Relaxed structures: Pb2Cd2S3Te

One point defect at a time was put into Pb2Cd2S3Te: Te-on-S antisite (site 2 of 3); Cd vacancy (next to 3 S and 1 Te). The perfect cell has 32 atoms. Its lattice was held, and the atoms relaxed.

Pb2Cd2S3Te (Pm), relaxed in PBEsol:
{"group": "Pm", "cell": {"a": 7.248, "b": 4.262, "c": 7.585, "beta": 91.89}, "sites": [["Cd", "1a", 0.8811, 0, 0.9492], ["Cd", "1b", 0.6189, 0.5, 0.5047], ["Pb", "1a", 0.0976, 0, 0.5544], ["Pb", "1b", 0.4226, 0.5, 0.0608], ["S", "1a", 0.224, 0, 0.9172], ["S", "1b", 0.2797, 0.5, 0.4199], ["S", "1b", 0.7422, 0.5, 0.8127], ["Te", "1a", 0.7338, 0, 0.289]]}

Pb2Cd2S3Te (Pm), relaxed in r2SCAN+rVV10:
{"group": "Pm", "cell": {"a": 7.236, "b": 4.258, "c": 7.664, "beta": 91.03}, "sites": [["Cd", "1a", 0.8823, 0, 0.9518], ["Cd", "1b", 0.6128, 0.5, 0.5058], ["Pb", "1a", 0.0923, 0, 0.5566], ["Pb", "1b", 0.4241, 0.5, 0.0595], ["S", "1a", 0.2287, 0, 0.9168], ["S", "1b", 0.2742, 0.5, 0.4183], ["S", "1b", 0.7472, 0.5, 0.8077], ["Te", "1a", 0.7384, 0, 0.2915]]}

A neutral Te-on-S antisite (site 2 of 3) in Pb2Cd2S3Te (Pm), 32-atom cell, relaxed in r2SCAN:
32
Lattice="-7.5427 0 7.2412 7.8123 0 7.4664 0.1348 8.5961 7.3538" pbc="T T T"
Cd -0.404 0 1.053
Pb 0.544 2.112 4.292
S 3.279 2.191 5.325
S -0.484 4.212 5.723
S -0.447 0 5.776
Pb -3.302 0 6.518
Pb 4.131 0 6.724
Cd -0.225 4.312 8.235
Cd -0.242 0 8.305
Te -5.211 0 9.133
Te -5.234 4.261 9.114
S -1.277 2.173 9.23
Te 2.443 4.335 9.227
S -1.292 6.414 9.272
S 6.386 2.182 9.385
Te 2.348 0 9.481
Cd -3.609 2.128 10.118
Cd -3.636 6.409 10.09
Cd 4.041 2.187 10.203
Cd 4.068 6.468 10.23
Pb 0.735 2.36 11.521
Pb 0.678 6.484 11.646
S -4.206 6.417 12.572
S 3.472 2.179 12.684
S 3.414 6.405 12.679
Te -0.473 0 12.995
S -0.349 4.384 13.077
Pb -3.143 4.3 13.901
Pb 4.535 4.296 14.014
Cd -0.09 4.284 15.589
S -1.142 6.423 16.584
Pb 0.869 6.236 18.875

A neutral Te-on-S antisite (site 2 of 3) in Pb2Cd2S3Te (Pm), 32-atom cell, relaxed in PBEsol:
32
Lattice="-7.4517 0 7.1365 7.7176 0 7.358 0.1329 8.5239 7.2473" pbc="T T T"
Cd -0.4 0 1.003
Pb 0.552 2.094 4.18
S 3.229 2.175 5.279
S -0.475 0 5.647
S -0.506 4.173 5.611
Pb -3.252 0 6.453
Pb 4.082 0 6.676
Cd -0.222 0 8.14
Cd -0.214 4.274 8.088
Te -5.162 0 9.045
Te -5.18 4.207 9.024
S -1.249 2.149 9.075
Te 2.405 4.317 9.135
S -1.268 6.359 9.119
S 6.316 2.165 9.23
Te 2.302 0 9.391
Cd -3.537 2.097 10.005
Cd -3.583 6.349 9.955
Cd 4.002 2.175 10.066
Cd 4.048 6.427 10.116
Pb 0.732 2.343 11.329
Pb 0.685 6.43 11.427
S -4.173 6.37 12.406
S 3.411 2.154 12.517
S 3.362 6.349 12.527
Te -0.498 0 12.768
S -0.373 4.351 12.858
Pb -3.096 4.273 13.733
Pb 4.488 4.251 13.844
Cd -0.081 4.25 15.336
S -1.116 6.375 16.322
Pb 0.864 6.181 18.577

A neutral Te-on-S antisite (site 2 of 3) in Pb2Cd2S3Te (Pm), 32-atom cell, relaxed in r2SCAN+rVV10:
32
Lattice="-7.584 0 7.1828 7.7429 0 7.2893 0.0794 8.5167 7.236" pbc="T T T"
Cd -0.383 0 0.97
Pb 0.513 2.085 4.159
S 3.198 2.16 5.291
S -0.519 0 5.623
S -0.561 4.164 5.57
Pb -3.318 0 6.509
Pb 4.113 0 6.688
Cd -0.28 0 8.139
Cd -0.252 4.276 8.065
Te -5.271 0 9.044
S -1.375 2.157 9.034
Te -5.285 4.203 9.028
S 6.27 2.155 9.112
Te 2.379 4.313 9.081
S -1.394 6.362 9.059
Te 2.271 0 9.334
Cd -3.68 6.343 10.018
Cd -3.638 2.092 10.069
Cd 3.983 2.174 10.071
Cd 4.025 6.425 10.123
Pb 0.651 2.348 11.292
Pb 0.592 6.432 11.395
S 3.346 2.16 12.517
S -4.317 6.357 12.464
S 3.278 6.357 12.527
Te -0.616 0 12.694
S -0.481 4.353 12.806
Pb -3.217 4.256 13.778
Pb 4.447 4.261 13.831
Cd -0.172 4.241 15.301
S -1.295 6.36 16.27
Pb 0.731 6.169 18.528

A neutral Cd vacancy (next to 3 S and 1 Te) in Pb2Cd2S3Te (Pm), 32-atom cell, relaxed in r2SCAN:
31
Lattice="-7.5427 0 7.2412 7.8123 0 7.4664 0.1348 8.5961 7.3538" pbc="T T T"
Pb 0.404 2.118 4.123
S 3.452 2.07 5.45
S -0.701 0 5.624
S -0.637 4.296 5.683
Pb -3.421 0 6.606
Pb 4.741 0 6.838
Cd -0.145 0 8.138
Cd -0.268 4.349 8.238
S -1.232 2.124 9.18
Te -5.239 4.198 9.219
Te -5.325 0 9.256
Te 2.465 0 9.341
Te 2.438 4.398 9.332
S -1.258 6.421 9.323
S 6.419 2.175 9.435
Cd -3.529 1.974 10.223
Cd -3.577 6.35 10.166
Cd 4.1 2.246 10.278
Cd 4.148 6.622 10.336
Pb 0.598 2.147 11.523
Pb 0.538 6.478 11.477
S -4.277 6.426 12.613
S 3.4 2.171 12.725
S -0.41 0 12.767
S 3.586 6.527 12.804
S -0.503 4.3 13.037
Pb -3.199 4.284 13.93
Pb 4.479 4.312 14.043
Cd -0.133 4.247 15.592
S -1.097 6.472 16.534
Pb 0.733 6.449 18.877

A neutral Cd vacancy (next to 3 S and 1 Te) in Pb2Cd2S3Te (Pm), 32-atom cell, relaxed in PBEsol:
31
Lattice="-7.4517 0 7.1365 7.7176 0 7.358 0.1329 8.5239 7.2473" pbc="T T T"
Pb 0.442 2.101 4.054
S 3.353 2.041 5.377
S -0.68 0 5.54
S -0.633 4.258 5.575
Pb -3.36 0 6.53
Pb 4.672 0 6.775
Cd -0.137 0 8.019
Cd -0.279 4.322 8.105
S -1.217 2.111 9.041
Te -5.288 0 9.114
Te -5.193 4.161 9.116
S -1.235 6.416 9.123
Te 2.431 0 9.244
S 6.35 2.108 9.234
Te 2.392 4.363 9.227
Cd -3.504 6.284 10.026
Cd -3.487 1.947 10.08
Cd 4.08 2.24 10.137
Cd 4.098 6.576 10.19
Pb 0.613 2.123 11.343
Pb 0.575 6.423 11.301
S -4.231 6.369 12.438
S 3.354 2.155 12.549
S -0.411 0 12.604
S 3.486 6.483 12.624
S -0.5 4.266 12.822
Pb -3.165 4.234 13.751
Pb 4.419 4.29 13.861
Cd -0.146 4.202 15.353
S -1.084 6.413 16.288
Pb 0.746 6.401 18.59

A neutral Cd vacancy (next to 3 S and 1 Te) in Pb2Cd2S3Te (Pm), 32-atom cell, relaxed in r2SCAN+rVV10:
31
Lattice="-7.584 0 7.1828 7.7429 0 7.2893 0.0794 8.5167 7.236" pbc="T T T"
Pb 0.413 2.09 4.01
S 3.363 2.042 5.398
S -0.758 0 5.476
S -0.704 4.257 5.51
Pb -3.425 0 6.602
Pb 4.729 0 6.808
Cd -0.183 0 7.974
Cd -0.306 4.315 8.056
S -1.335 2.109 8.993
Te -5.392 0 9.113
Te -5.309 4.17 9.123
S -1.353 6.39 9.113
Te 2.392 0 9.194
S 6.31 2.127 9.167
Te 2.355 4.347 9.176
Cd -3.585 1.941 10.139
Cd -3.611 6.281 10.1
Cd 4.052 2.235 10.154
Cd 4.079 6.576 10.193
Pb 0.493 6.427 11.246
Pb 0.523 2.119 11.294
S -0.564 0 12.53
S -4.389 6.364 12.507
S 3.275 2.152 12.56
S 3.443 6.475 12.634
S -0.624 4.26 12.746
Pb -3.277 4.235 13.807
Pb 4.386 4.282 13.861
Cd -0.227 4.202 15.292
S -1.255 6.408 16.229
Pb 0.603 6.398 18.53
